Relaxed structures: SiC

Biaxial strain was applied to SiC in the (010) plane. Positive strain is tensile. The atoms and the rest of the lattice relaxed, so that the only stress is the imposed one.

SiC (Pmm2), -1.2% biaxial strain in the (010) plane, relaxed in r2SCAN (VASP):
{"group": "Pmm2", "cell": {"a": 2.861, "b": 6.771, "c": 4.307}, "sites": [["C", "1a", 0, 0, 0.5387], ["C", "1c", 0.5, 0, 0.7422], ["C", "2h", 0.5, 0.1879, 0.9649], ["Si", "1b", 0, 0.5, 0.4456], ["Si", "1d", 0.5, 0.5, 0.8846], ["Si", "2g", 0, 0.1964, 0.2295]]}

SiC (Pmm2), -1.2% biaxial strain in the (010) plane, relaxed in PBE (VASP):
{"group": "Pmm2", "cell": {"a": 2.865, "b": 6.801, "c": 4.327}, "sites": [["C", "1a", 0, 0, 0.5407], ["C", "1c", 0.5, 0, 0.742], ["C", "2h", 0.5, 0.1864, 0.9631], ["Si", "1b", 0, 0.5, 0.4448], ["Si", "1d", 0.5, 0.5, 0.8874], ["Si", "2g", 0, 0.1958, 0.2295]]}

SiC (Pmm2), +1.2% biaxial strain in the (010) plane, relaxed in r2SCAN (VASP):
{"group": "Pmm2", "cell": {"a": 2.93, "b": 6.69, "c": 4.412}, "sites": [["C", "1a", 0, 0, 0.5386], ["C", "1c", 0.5, 0, 0.7437], ["C", "2h", 0.5, 0.1881, 0.9685], ["Si", "1b", 0, 0.5, 0.4516], ["Si", "1d", 0.5, 0.5, 0.8739], ["Si", "2g", 0, 0.1972, 0.2275]]}

SiC (Pmm2), +1.2% biaxial strain in the (010) plane, relaxed in PBE (VASP):
{"group": "Pmm2", "cell": {"a": 2.935, "b": 6.726, "c": 4.432}, "sites": [["C", "1a", 0, 0, 0.5405], ["C", "1c", 0.5, 0, 0.7431], ["C", "2h", 0.5, 0.1861, 0.9664], ["Si", "1b", 0, 0.5, 0.4499], ["Si", "1d", 0.5, 0.5, 0.8794], ["Si", "2g", 0, 0.1962, 0.2271]]}

SiC (Pmm2), +2.4% biaxial strain in the (010) plane, relaxed in r2SCAN (VASP):
{"group": "Pmm2", "cell": {"a": 2.965, "b": 6.638, "c": 4.464}, "sites": [["C", "1a", 0, 0, 0.5386], ["C", "1c", 0.5, 0, 0.7451], ["C", "2h", 0.5, 0.1889, 0.9706], ["Si", "1b", 0, 0.5, 0.4561], ["Si", "1d", 0.5, 0.5, 0.8651], ["Si", "2g", 0, 0.1981, 0.2269]]}

SiC (Pmm2), +2.4% biaxial strain in the (010) plane, relaxed in PBE (VASP):
{"group": "Pmm2", "cell": {"a": 2.97, "b": 6.685, "c": 4.484}, "sites": [["C", "1a", 0, 0, 0.5403], ["C", "1c", 0.5, 0, 0.7442], ["C", "2h", 0.5, 0.1863, 0.9682], ["Si", "1b", 0, 0.5, 0.4529], ["Si", "1d", 0.5, 0.5, 0.8738], ["Si", "2g", 0, 0.1968, 0.2263]]}

SiC (Pmm2), +2.4% biaxial strain in the (010) plane, other dimensions held, relaxed in r2SCAN (VASP):
{"group": "Pmm2", "cell": {"a": 2.965, "b": 6.733, "c": 4.464}, "sites": [["C", "1a", 0, 0, 0.5388], ["C", "1c", 0.5, 0, 0.746], ["C", "2h", 0.5, 0.1871, 0.971], ["Si", "1b", 0, 0.5, 0.451], ["Si", "1d", 0.5, 0.5, 0.867], ["Si", "2g", 0, 0.197, 0.2276]]}

SiC (Pmm2), +2.4% biaxial strain in the (010) plane, other dimensions held, relaxed in PBE (VASP):
{"group": "Pmm2", "cell": {"a": 2.97, "b": 6.764, "c": 4.484}, "sites": [["C", "1a", 0, 0, 0.5407], ["C", "1c", 0.5, 0, 0.7452], ["C", "2h", 0.5, 0.1848, 0.9688], ["Si", "1b", 0, 0.5, 0.4487], ["Si", "1d", 0.5, 0.5, 0.8741], ["Si", "2g", 0, 0.1959, 0.2269]]}
